Relaxed structures: Sr3Ti2O7

In Sr3Ti2O7, one Ti atom in 8 was replaced by Mn, Cd or Sn. All runs used one cell of 48 atoms, in which the atoms and the lattice relaxed.

Mn substituting for Ti in Sr3Ti2O7 (I4/mmm), 1 in 8, spin-polarized, relaxed in r2SCAN:
48
Lattice="0 -7.7752 0.0001 7.7752 0 0.0001 1.944 -1.944 10.1571" pbc="T T T"
O 1.947 -5.834 0.002
O 5.832 -3.886 1.941
O 7.773 -1.945 1.941
O 1.944 -7.777 1.96
O 5.832 -7.777 1.95
Ti 1.943 -5.831 1.961
O 3.89 -5.831 1.96
Ti 5.832 -5.831 1.983
O 7.773 -5.83 1.95
O 1.942 -3.885 1.95
Ti 1.943 -1.945 1.983
O 3.889 -1.944 1.95
Ti 5.833 -1.945 1.985
Sr 7.783 -7.768 3.748
Sr 3.88 -3.895 3.748
Sr 3.88 -7.767 3.752
Sr 7.783 -3.896 3.757
O 1.935 -5.822 3.939
O 5.84 -5.822 3.937
O 1.935 -1.953 3.937
O 5.84 -1.953 3.921
O 3.889 -7.776 6.227
O 7.774 -7.777 6.23
O 3.889 -3.887 6.229
O 7.775 -3.887 6.27
Sr 1.924 -5.811 6.423
Sr 5.852 -5.811 6.425
Sr 1.923 -1.964 6.425
Sr 5.852 -1.964 6.423
O 1.941 -7.776 8.206
Ti 3.888 -7.776 8.16
O 5.835 -7.776 8.204
Ti 7.775 -7.775 8.179
O 3.888 -5.829 8.206
O 7.775 -5.798 8.208
O 1.911 -3.887 8.208
Ti 3.888 -3.887 8.179
O 5.865 -3.887 8.206
Mn 7.775 -3.887 8.194
O 7.775 -1.978 8.206
O 3.888 -1.947 8.204
Sr 5.845 -5.818 10.143
Sr 9.705 -5.818 10.143
O 7.773 -3.886 10.114
Sr 5.845 -1.958 10.144
Sr 9.705 -1.958 10.143
O 7.773 -7.778 10.151
O 3.89 -3.885 10.151

Mn substituting for Ti in Sr3Ti2O7 (I4/mmm), 1 in 8, spin-polarized, relaxed in PBEsol:
48
Lattice="0.0001 -7.7402 0.0001 7.7402 -0.0001 0.0001 1.9352 -1.9352 10.0903" pbc="T T T"
O 1.939 -5.809 0.002
O 5.805 -7.742 1.94
O 7.738 -5.804 1.939
O 1.933 -3.868 1.939
O 5.806 -3.868 1.928
O 3.872 -1.935 1.939
O 7.738 -1.936 1.928
O 1.935 -7.742 1.952
Ti 1.934 -5.804 1.954
O 3.872 -5.805 1.952
Ti 5.806 -5.804 1.975
Ti 1.934 -1.936 1.975
Ti 5.807 -1.937 1.973
Sr 3.863 -7.733 3.725
Sr 7.747 -7.733 3.722
Sr 3.863 -3.877 3.721
Sr 7.748 -3.878 3.734
O 1.924 -5.794 3.924
O 5.816 -5.795 3.923
O 1.924 -1.946 3.923
O 5.815 -1.945 3.905
O 3.871 -7.741 6.173
O 7.74 -7.742 6.176
O 3.872 -3.87 6.176
O 7.74 -3.87 6.221
Sr 1.914 -5.784 6.382
Sr 5.827 -5.784 6.385
Sr 1.914 -1.957 6.384
Sr 5.827 -1.957 6.381
Ti 3.871 -7.741 8.099
O 5.808 -7.741 8.147
Ti 7.74 -7.74 8.121
Ti 3.87 -3.87 8.12
O 5.84 -3.869 8.149
Mn 7.74 -3.87 8.137
O 7.739 -1.97 8.149
O 3.871 -1.938 8.147
O 1.932 -7.741 8.15
O 3.871 -5.802 8.15
O 7.74 -5.771 8.152
O 1.901 -3.87 8.152
O 7.737 -3.867 10.045
O 7.736 -7.744 10.084
Sr 5.818 -5.793 10.076
Sr 9.663 -5.793 10.076
O 3.874 -3.866 10.084
Sr 5.818 -1.948 10.077
Sr 9.663 -1.948 10.076

Cd substituting for Ti in Sr3Ti2O7 (I4/mmm), 1 in 8, spin-polarized, relaxed in r2SCAN:
48
Lattice="0.007 -7.8643 -0.0026 7.8643 -0.007 -0.0026 1.9645 -1.9645 10.2099" pbc="T T T"
Sr 0.013 -7.86 0.012
Sr 3.917 -7.846 0.007
O 2.003 -5.932 0.003
O 5.87 -5.799 0.014
Sr 0.022 -3.951 0.002
Sr 3.931 -3.941 0.012
O 1.863 -1.935 0.017
O 6.038 -2.109 0.131
O 5.902 -7.866 1.902
O 7.871 -5.908 1.929
O 1.972 -3.935 1.932
O 3.93 -1.967 1.905
O 1.975 -7.863 1.981
Ti 1.977 -5.906 1.99
O 3.934 -5.903 1.981
Ti 5.897 -5.9 1.995
Ti 1.965 -1.961 1.997
Ti 5.895 -1.967 2.017
O 5.894 -3.948 2.083
O 7.876 -1.965 2.083
Sr 7.891 -3.963 3.698
Sr 3.947 -7.876 3.755
Sr 7.854 -7.861 3.759
Sr 3.925 -3.918 3.762
O 5.924 -5.989 3.943
O 1.952 -5.881 3.937
O 2.054 -1.988 3.946
O 5.819 -1.89 3.964
O 7.771 -3.842 6.051
O 7.906 -7.965 6.243
O 4.029 -3.97 6.246
O 3.898 -7.827 6.26
Sr 1.997 -5.926 6.434
Sr 5.874 -5.889 6.431
Sr 5.9 -1.971 6.44
Sr 1.954 -1.938 6.433
O 7.865 -5.997 8.106
O 2.061 -3.93 8.109
Ti 3.937 -7.865 8.212
O 5.89 -7.862 8.215
Ti 7.865 -7.864 8.206
Ti 3.928 -3.929 8.209
Cd 7.862 -3.934 8.213
O 3.927 -1.954 8.217
O 1.979 -7.859 8.278
O 3.93 -5.907 8.278
O 5.8 -3.93 8.368
O 7.859 -1.871 8.368

Cd substituting for Ti in Sr3Ti2O7 (I4/mmm), 1 in 8, spin-polarized, relaxed in PBEsol:
48
Lattice="0.0201 -7.8359 -0.0039 7.8359 -0.0201 -0.0039 1.959 -1.959 10.1266" pbc="T T T"
Sr 0.032 -7.829 0.011
Sr 3.894 -7.802 0.006
O 2.028 -5.936 0.004
O 5.833 -5.726 0.012
Sr 0.054 -3.962 0.001
Sr 3.921 -3.939 0.011
O 1.798 -1.905 0.016
O 6.099 -2.191 0.121
O 5.894 -7.849 1.834
O 3.921 -1.966 1.838
O 7.851 -5.9 1.893
O 1.972 -3.923 1.896
O 1.981 -7.838 1.993
Ti 1.981 -5.889 1.98
O 3.93 -5.889 1.993
Ti 5.886 -5.888 1.979
Ti 1.96 -1.958 1.983
Ti 5.878 -1.97 1.995
O 5.876 -3.942 2.11
O 7.85 -1.968 2.11
Sr 3.951 -7.858 3.718
Sr 7.828 -7.836 3.726
Sr 7.881 -3.973 3.681
Sr 3.908 -3.9 3.73
O 5.941 -6.02 3.917
O 1.927 -5.835 3.921
O 2.092 -2.013 3.921
O 5.761 -1.853 3.928
O 7.686 -3.778 6.001
O 7.91 -8.013 6.183
O 3.869 -7.777 6.192
O 4.085 -3.982 6.187
Sr 2.015 -5.923 6.382
Sr 5.854 -5.86 6.373
Sr 5.887 -1.979 6.38
Sr 1.932 -1.926 6.377
O 7.844 -5.988 7.959
O 2.06 -3.916 7.963
Ti 3.938 -7.846 8.131
O 5.878 -7.84 8.12
Ti 7.847 -7.844 8.132
Ti 3.917 -3.919 8.135
Cd 7.835 -3.927 8.141
O 3.912 -1.95 8.124
O 1.98 -7.831 8.228
O 3.923 -5.888 8.228
O 5.779 -3.917 8.392
O 7.825 -1.871 8.392

Sn substituting for Ti in Sr3Ti2O7 (I4/mmm), 1 in 8, relaxed in r2SCAN:
48
Lattice="0.0001 -7.8455 -0.0001 7.8455 -0.0001 -0.0001 1.9613 -1.9613 10.1942" pbc="T T T"
Sr 0.021 -7.824 0.021
Sr 3.901 -7.823 0.018
O 5.885 -5.869 0.015
Sr 0.021 -3.944 0.021
Sr 3.902 -3.944 0.021
O 1.947 -1.963 0.015
O 5.902 -1.979 0.045
O 1.961 -7.841 1.952
O 5.884 -7.845 1.959
Ti 1.963 -5.886 2.01
O 3.918 -5.884 1.952
Ti 5.883 -5.885 1.984
O 7.85 -5.885 1.963
O 1.963 -3.927 1.963
O 5.883 -3.924 1.992
Ti 1.962 -1.96 1.984
O 3.922 -1.961 1.959
Ti 5.883 -1.96 2.005
O 7.847 -1.96 1.992
Sr 3.928 -7.851 3.745
Sr 7.843 -3.92 3.744
Sr 7.84 -7.849 3.754
Sr 3.926 -3.917 3.754
O 1.972 -5.895 3.94
O 5.873 -5.906 3.94
O 1.983 -1.95 3.94
O 5.863 -1.941 3.948
O 7.848 -7.856 6.241
O 3.92 -7.843 6.243
O 3.933 -3.925 6.242
O 7.835 -3.913 6.156
Sr 1.988 -5.91 6.424
Sr 5.859 -5.907 6.417
Sr 1.984 -1.936 6.417
Sr 5.862 -1.939 6.424
O 1.966 -7.845 8.234
Ti 3.924 -7.846 8.218
O 5.878 -7.845 8.233
Ti 7.847 -7.845 8.196
O 3.922 -5.889 8.234
O 7.846 -5.937 8.22
O 2.014 -3.923 8.22
Ti 3.922 -3.924 8.196
O 5.831 -3.922 8.248
Sn 7.846 -3.923 8.202
O 3.923 -1.955 8.233
O 7.845 -1.908 8.248
O 3.921 -7.844 10.192

Sn substituting for Ti in Sr3Ti2O7 (I4/mmm), 1 in 8, relaxed in PBEsol:
48
Lattice="0.0001 -7.8168 0.0001 7.8168 -0.0001 0.0001 1.9544 -1.9544 10.1301" pbc="T T T"
Sr 0.023 -7.793 0.023
Sr 3.884 -7.792 0.02
O 1.949 -5.858 0
O 5.869 -5.848 0.015
Sr 0.023 -3.931 0.023
Sr 3.885 -3.931 0.023
O 1.94 -1.961 0.015
O 5.88 -1.971 0.05
O 1.954 -7.813 1.937
O 3.904 -5.862 1.937
O 5.863 -7.816 1.952
Ti 1.956 -5.864 2.003
Ti 5.86 -5.864 1.976
O 7.822 -5.864 1.957
O 1.955 -3.913 1.957
O 5.861 -3.91 1.986
Ti 1.956 -1.952 1.976
O 3.907 -1.954 1.952
Ti 5.861 -1.953 2
O 7.818 -1.953 1.986
Sr 3.914 -7.822 3.72
Sr 7.812 -7.821 3.729
Sr 3.912 -3.903 3.729
Sr 7.814 -3.906 3.715
O 1.971 -5.879 3.927
O 5.845 -5.885 3.926
O 1.976 -1.937 3.926
O 5.841 -1.932 3.936
O 7.808 -3.9 6.097
O 3.909 -7.817 6.193
O 7.818 -7.826 6.19
O 3.918 -3.91 6.19
Sr 1.982 -5.891 6.384
Sr 5.834 -5.888 6.377
Sr 1.979 -1.926 6.377
Sr 5.837 -1.928 6.384
Ti 7.814 -7.816 8.138
Ti 3.908 -3.905 8.138
Sn 7.817 -3.909 8.142
O 1.962 -7.817 8.176
Ti 3.905 -7.813 8.162
O 5.858 -7.818 8.182
O 3.909 -5.87 8.176
O 7.818 -5.92 8.167
O 2.012 -3.91 8.167
O 5.805 -3.909 8.194
O 3.909 -1.95 8.182
O 7.817 -1.897 8.194

Sn substituting for Ti in Sr3Ti2O7 (I4/mmm), 1 in 8, relaxed in r2SCAN+rVV10:
48
Lattice="0.0002 -7.8218 0.0001 7.8218 -0.0002 0.0001 1.9556 -1.9556 10.1661" pbc="T T T"
Sr 0.021 -7.802 0.02
Sr 3.891 -7.802 0.018
O 1.954 -5.865 -0.001
O 5.867 -5.85 0.014
Sr 0.02 -3.931 0.02
Sr 3.892 -3.932 0.02
O 1.939 -1.955 0.014
O 5.884 -1.973 0.045
O 1.955 -7.817 1.947
O 3.906 -5.866 1.947
O 5.866 -7.819 1.952
Ti 1.959 -5.87 2.003
Ti 5.867 -5.87 1.979
O 7.825 -5.867 1.955
O 1.956 -3.913 1.955
O 5.864 -3.911 1.986
Ti 1.959 -1.956 1.979
O 3.908 -1.955 1.952
Ti 5.868 -1.957 2
O 7.822 -1.953 1.986
Sr 3.917 -7.827 3.738
Sr 7.818 -7.825 3.746
Sr 3.914 -3.907 3.746
Sr 7.821 -3.91 3.734
O 1.965 -5.876 3.934
O 5.856 -5.887 3.934
O 1.976 -1.944 3.934
O 5.844 -1.933 3.942
O 7.811 -3.9 6.135
O 3.908 -7.819 6.222
O 7.825 -7.833 6.22
O 3.922 -3.914 6.22
Sr 1.981 -5.892 6.404
Sr 5.842 -5.889 6.398
Sr 1.978 -1.931 6.398
Sr 5.845 -1.934 6.404
O 1.961 -7.821 8.213
Ti 3.912 -7.823 8.195
O 5.861 -7.822 8.212
Ti 7.823 -7.821 8.175
O 3.911 -5.871 8.213
O 7.822 -5.919 8.198
O 2.008 -3.911 8.198
Ti 3.91 -3.912 8.174
O 5.814 -3.911 8.229
Sn 7.822 -3.911 8.178
O 3.911 -1.95 8.212
O 7.822 -1.903 8.229
